Relaxed structures: CaB6

Films of CaB6 with (110) faces were cut to different thicknesses. Each has the bulk's composition, and bare surfaces. The in-plane lattice was held at the bulk's, and all atoms relaxed.

The (110) surface of CaB6 (Pm-3m), 5.9 Å film, relaxed in r2SCAN (VASP):
14
Lattice="4.1382 0 0 0 5.8523 0 0 0 17.6828" pbc="T T F"
B 0 2.103 6.528
B 0 3.749 6.528
Ca 2.069 0 7.432
B 1.252 2.926 7.358
B 2.886 2.926 7.358
B 0 2.092 8.284
B 0 3.76 8.284
B 0 0.834 9.399
B 0 5.018 9.399
B 1.252 0 10.325
B 2.886 0 10.325
Ca 2.069 2.926 10.25
B 0 0.823 11.155
B 0 5.029 11.155

The (110) surface of CaB6 (Pm-3m), 5.9 Å film, relaxed in PBE (Quantum ESPRESSO):
14
Lattice="4.1442 0 0 0 5.8608 0 0 0 17.6828" pbc="T T F"
B 0 2.107 6.523
B 0 3.754 6.523
Ca 2.072 0 7.445
B 1.253 2.93 7.356
B 2.891 2.93 7.356
B 0 2.093 8.283
B 0 3.767 8.283
B 0 0.837 9.4
B 0 5.024 9.4
Ca 2.072 2.93 10.238
B 1.253 0 10.327
B 2.891 0 10.327
B 0 0.823 11.16
B 0 5.037 11.16

The (110) surface of CaB6 (Pm-3m), 8.8 Å film, relaxed in PBE (Quantum ESPRESSO):
21
Lattice="4.1442 0 0 0 5.8608 0 0 0 20.6161" pbc="T T F"
B 0 2.108 6.521
B 0 3.752 6.521
Ca 2.072 0 7.43
B 1.253 2.93 7.361
B 2.891 2.93 7.361
B 0 2.086 8.285
B 0 3.774 8.285
B 0 0.869 9.436
B 0 4.992 9.436
B 1.236 0 10.308
B 2.908 0 10.308
Ca 2.072 2.93 10.308
B 0 0.869 11.18
B 0 4.992 11.18
B 0 2.086 12.331
B 0 3.774 12.331
Ca 2.072 0 13.186
B 1.253 2.93 13.255
B 2.891 2.93 13.255
B 0 2.108 14.095
B 0 3.752 14.095

The (110) surface of CaB6 (Pm-3m), 11.7 Å film, relaxed in PBE (Quantum ESPRESSO):
28
Lattice="4.1442 0 0 0 5.8608 0 0 0 23.5495" pbc="T T F"
B 0 2.105 6.523
B 0 3.756 6.523
Ca 2.072 0 7.44
B 1.252 2.93 7.361
B 2.892 2.93 7.361
B 0 2.083 8.283
B 0 3.777 8.283
B 0 0.87 9.437
B 0 4.991 9.437
B 1.236 0 10.31
B 2.908 0 10.31
Ca 2.072 2.93 10.287
B 0 0.874 11.183
B 0 4.987 11.183
B 0 2.057 12.367
B 0 3.804 12.367
B 1.236 2.93 13.24
B 2.908 2.93 13.24
Ca 2.072 0 13.262
B 0 2.061 14.112
B 0 3.8 14.112
B 0 0.847 15.267
B 0 5.014 15.267
Ca 2.072 2.93 16.109
B 1.252 0 16.189
B 2.892 0 16.189
B 0 0.826 17.027
B 0 5.035 17.027

The (110) surface of CaB6 (Pm-3m), 14.7 Å film, relaxed in r2SCAN (VASP):
35
Lattice="4.1382 0 0 0 5.8523 0 0 0 26.4828" pbc="T T F"
B 0 2.102 6.532
B 0 3.751 6.532
Ca 2.069 0 7.439
B 1.251 2.926 7.367
B 2.887 2.926 7.367
B 0 2.082 8.288
B 0 3.77 8.288
B 0 0.868 9.442
B 0 4.984 9.442
B 1.234 0 10.313
B 2.905 0 10.313
Ca 2.069 2.926 10.304
B 0 0.873 11.185
B 0 4.98 11.185
B 0 2.054 12.369
B 0 3.798 12.369
Ca 2.069 0 13.241
B 1.233 2.926 13.241
B 2.905 2.926 13.241
B 0 2.054 14.114
B 0 3.798 14.114
B 0 0.873 15.298
B 0 4.98 15.298
B 1.234 0 16.17
B 2.905 0 16.17
Ca 2.069 2.926 16.179
B 0 0.868 17.041
B 0 4.984 17.041
B 0 2.082 18.195
B 0 3.77 18.195
Ca 2.069 0 19.044
B 1.251 2.926 19.115
B 2.887 2.926 19.115
B 0 2.102 19.951
B 0 3.751 19.951

The (110) surface of CaB6 (Pm-3m), 14.7 Å film, relaxed in PBE (Quantum ESPRESSO):
35
Lattice="4.1442 0 0 0 5.8608 0 0 0 26.4828" pbc="T T F"
B 0 2.105 6.523
B 0 3.756 6.523
Ca 2.072 0 7.443
B 1.252 2.93 7.361
B 2.892 2.93 7.361
B 0 2.084 8.283
B 0 3.777 8.283
B 0 0.87 9.438
B 0 4.991 9.438
B 1.236 0 10.31
B 2.909 0 10.31
Ca 2.072 2.93 10.297
B 0 0.874 11.183
B 0 4.987 11.183
B 0 2.057 12.368
B 0 3.804 12.368
Ca 2.072 0 13.241
B 1.236 2.93 13.241
B 2.909 2.93 13.241
B 0 2.057 14.115
B 0 3.804 14.115
B 0 0.874 15.299
B 0 4.987 15.299
B 1.236 0 16.173
B 2.909 0 16.173
Ca 2.072 2.93 16.186
B 0 0.87 17.045
B 0 4.991 17.045
B 0 2.084 18.2
B 0 3.777 18.2
Ca 2.072 0 19.04
B 1.252 2.93 19.121
B 2.892 2.93 19.121
B 0 2.105 19.96
B 0 3.756 19.96
